Relaxed structures: HfZrO4

One point defect at a time was put into HfZrO4: Hf vacancy; Zr-on-Hf antisite. The perfect cell has 24 atoms. Its lattice was held, and the atoms relaxed.

HfZrO4 (Pc), relaxed in PBEsol (Quantum ESPRESSO):
{"group": "Pc", "cell": {"a": 5.113, "b": 5.193, "c": 5.279, "beta": 99.58}, "sites": [["Hf", "2a", 0.7219, 0.2074, 0.2926], ["O", "2a", 0.0702, 0.4112, 0.3389], ["O", "2a", 0.4497, 0.0088, 0.9809], ["O", "2a", 0.5539, 0.4929, 0.0204], ["O", "2a", 0.9282, 0.0859, 0.6575], ["Zr", "2a", 0.276, 0.2927, 0.7096]]}

A neutral Zr-on-Hf antisite in HfZrO4 (Pc), 24-atom cell, relaxed in PBEsol (Quantum ESPRESSO):
24
Lattice="4.2404 0 5.2006 -5.1133 5.1933 0.0057 -5.1133 -5.1933 0.0057" pbc="T T T"
O -7.429 0.048 0.106
O -2.312 0.04 0.108
O -5.612 -2.135 0.848
O -5.611 3.057 0.843
Hf -3.872 -1.078 1.087
Hf -3.872 4.118 1.083
Zr -6.778 1.521 1.518
Zr -1.667 1.522 1.515
O -5.042 0.45 1.784
O 0.065 0.446 1.773
O -3.242 -2.55 2.496
O -3.256 2.636 2.502
O -7.861 -0.049 2.705
O -2.752 -0.042 2.708
O -0.939 -3.062 3.445
O -0.944 2.133 3.441
Hf -4.309 1.079 3.687
Zr 0.8 1.074 3.688
Zr -2.105 -1.521 4.117
Zr -2.105 3.677 4.118
O -5.479 -0.451 4.386
O -0.368 -0.457 4.384
O 1.425 -2.633 5.098
O 1.43 2.566 5.105
